Relaxed structures: Ga3As2Sb

Films of Ga3As2Sb with (010) faces were cut to different thicknesses. Each has the bulk's composition, and bare surfaces. Indices refer to the conventional cell of the ordered crystal (Imm2). On the cubic axes of the simpler crystal in which As and Sb aren't told apart, (010) is of the type {110}. The in-plane lattice was held at the bulk's, and all atoms relaxed.

The (010) surface of Ga3As2Sb (Imm2), 6.2 Å film, relaxed in PBEsol (GPAW):
6
Lattice="4.1273 0 0 0 5.8243 0 0 0 17.3214" pbc="T T F"
As 2.064 4.314 6.363
Ga 0 5.535 6.941
Sb 0 1.697 8.661
Ga 2.064 3.36 8.661
Ga 0 5.535 10.38
As 2.064 4.314 10.959

The (010) surface of Ga3As2Sb (Imm2), 12.3 Å film, relaxed in PBEsol (GPAW):
12
Lattice="4.1273 0 0 0 5.8243 0 0 0 23.4845" pbc="T T F"
As 2.064 4.259 6.322
Ga 0 5.439 6.975
Ga 2.064 3.17 8.55
Sb 0 1.576 8.702
As 2.064 4.459 10.683
Ga 0 0.026 10.859
Ga 2.064 2.938 12.625
As 0 1.547 12.801
Sb 2.064 4.488 14.783
Ga 0 0.258 14.935
Ga 2.064 2.527 16.509
As 0 1.347 17.163

The (010) surface of Ga3As2Sb (Imm2), 18.5 Å film, relaxed in PBEsol (GPAW):
18
Lattice="4.1273 0 0 0 5.8243 0 0 0 29.6476" pbc="T T F"
As 2.064 4.217 6.321
Ga 0 5.404 6.957
Ga 2.064 3.14 8.557
Sb 0 1.545 8.674
As 2.064 4.426 10.692
Ga 0 5.819 10.824
Ga 2.064 2.918 12.651
As 0 1.528 12.751
Ga 0 0.191 14.824
Sb 2.064 4.426 14.824
As 0 1.528 16.896
Ga 2.064 2.918 16.997
Ga 0 5.819 18.823
As 2.064 4.426 18.956
Sb 0 1.545 20.973
Ga 2.064 3.14 21.091
Ga 0 5.404 22.691
As 2.064 4.217 23.327
